Relaxed structures: Hf2Zr2O

One point defect at a time was put into Hf2Zr2O: Hf vacancy (14-fold site); Hf vacancy (12-fold site). The perfect cell has 40 atoms. Its lattice was held, and the atoms relaxed.

Hf2Zr2O (P4/mmm), relaxed in r2SCAN:
{"group": "P4/mmm", "cell": {"a": 4.56, "c": 4.443}, "sites": [["Hf", "1a", 0, 0, 0], ["Hf", "1c", 0.5, 0.5, 0], ["O", "1b", 0, 0, 0.5], ["Zr", "2e", 0, 0.5, 0.5]]}

Hf2Zr2O (P4/mmm), relaxed in PBEsol:
{"group": "P4/mmm", "cell": {"a": 4.502, "c": 4.416}, "sites": [["Hf", "1a", 0, 0, 0], ["Hf", "1c", 0.5, 0.5, 0], ["O", "1b", 0, 0, 0.5], ["Zr", "2e", 0, 0.5, 0.5]]}

Hf2Zr2O (P4/mmm), relaxed in r2SCAN+SOC:
{"group": "P4/mmm", "cell": {"a": 4.559, "c": 4.44}, "sites": [["Hf", "1a", 0, 0, 0], ["Hf", "1c", 0.5, 0.5, 0], ["O", "1b", 0, 0, 0.5], ["Zr", "2e", 0, 0.5, 0.5]]}

A neutral Hf vacancy (14-fold site) in Hf2Zr2O (P4/mmm), 40-atom cell, relaxed in r2SCAN:
{"group": "I4/mmm", "cell": {"a": 9.12, "c": 17.77}, "sites": [["Hf", "2b", 0, 0, 0.5], ["Hf", "4c", 0, 0.5, 0], ["Hf", "4d", 0, 0.5, 0.25], ["Hf", "4e", 0, 0, 0.2517], ["Hf", "8f", 0.25, 0.25, 0.25], ["Hf", "8h", 0.2452, 0.2452, 0.5], ["O", "4e", 0, 0, 0.1283], ["O", "4e", 0, 0, 0.3751], ["O", "8g", 0, 0.5, 0.1246], ["Zr", "16n", 0, 0.2462, 0.1235], ["Zr", "16n", 0, 0.2505, 0.376]]}

A neutral Hf vacancy (14-fold site) in Hf2Zr2O (P4/mmm), 40-atom cell, relaxed in PBEsol:
{"group": "I4/mmm", "cell": {"a": 9.004, "c": 17.666}, "sites": [["Hf", "2b", 0, 0, 0.5], ["Hf", "4c", 0, 0.5, 0], ["Hf", "4d", 0, 0.5, 0.25], ["Hf", "4e", 0, 0, 0.251], ["Hf", "8f", 0.25, 0.25, 0.25], ["Hf", "8h", 0.2453, 0.2453, 0.5], ["O", "4e", 0, 0, 0.1265], ["O", "4e", 0, 0, 0.375], ["O", "8g", 0, 0.5, 0.1248], ["Zr", "16n", 0, 0.246, 0.1225], ["Zr", "16n", 0, 0.2507, 0.3759]]}

A neutral Hf vacancy (14-fold site) in Hf2Zr2O (P4/mmm), 40-atom cell, relaxed in r2SCAN+SOC:
{"group": "I4/mmm", "cell": {"a": 9.119, "c": 17.761}, "sites": [["Hf", "2b", 0, 0, 0.5], ["Hf", "4c", 0, 0.5, 0], ["Hf", "4d", 0, 0.5, 0.25], ["Hf", "4e", 0, 0, 0.2517], ["Hf", "8f", 0.25, 0.25, 0.25], ["Hf", "8h", 0.2452, 0.2452, 0.5], ["O", "4e", 0, 0, 0.1283], ["O", "4e", 0, 0, 0.3751], ["O", "8g", 0, 0.5, 0.1246], ["Zr", "16n", 0, 0.2462, 0.1235], ["Zr", "16n", 0, 0.2505, 0.376]]}

A neutral Hf vacancy (12-fold site) in Hf2Zr2O (P4/mmm), 40-atom cell, relaxed in r2SCAN:
{"group": "I4/mmm", "cell": {"a": 9.12, "c": 17.77}, "sites": [["Hf", "2b", 0, 0, 0.5], ["Hf", "4c", 0, 0.5, 0], ["Hf", "4d", 0, 0.5, 0.25], ["Hf", "4e", 0, 0, 0.2494], ["Hf", "8f", 0.25, 0.25, 0.25], ["Hf", "8h", 0.2416, 0.2416, 0.5], ["O", "16m", 0.2477, 0.2477, 0.1232], ["Zr", "16n", 0, 0.2496, 0.3729], ["Zr", "16n", 0, 0.2514, 0.125]]}

A neutral Hf vacancy (12-fold site) in Hf2Zr2O (P4/mmm), 40-atom cell, relaxed in PBEsol:
{"group": "I4/mmm", "cell": {"a": 9.004, "c": 17.666}, "sites": [["Hf", "2b", 0, 0, 0.5], ["Hf", "4c", 0, 0.5, 0], ["Hf", "4d", 0, 0.5, 0.25], ["Hf", "4e", 0, 0, 0.249], ["Hf", "8f", 0.25, 0.25, 0.25], ["Hf", "8h", 0.2435, 0.2435, 0.5], ["O", "16m", 0.2486, 0.2486, 0.1237], ["Zr", "16n", 0, 0.2492, 0.1244], ["Zr", "16n", 0, 0.2505, 0.3734]]}

A neutral Hf vacancy (12-fold site) in Hf2Zr2O (P4/mmm), 40-atom cell, relaxed in r2SCAN+SOC:
{"group": "I4/mmm", "cell": {"a": 9.119, "c": 17.761}, "sites": [["Hf", "2b", 0, 0, 0.5], ["Hf", "4c", 0, 0.5, 0], ["Hf", "4d", 0, 0.5, 0.25], ["Hf", "4e", 0, 0, 0.2493], ["Hf", "8f", 0.25, 0.25, 0.25], ["Hf", "8h", 0.2415, 0.2415, 0.5], ["O", "16m", 0.2477, 0.2477, 0.1231], ["Zr", "16n", 0, 0.2495, 0.3729], ["Zr", "16n", 0, 0.2514, 0.1251]]}
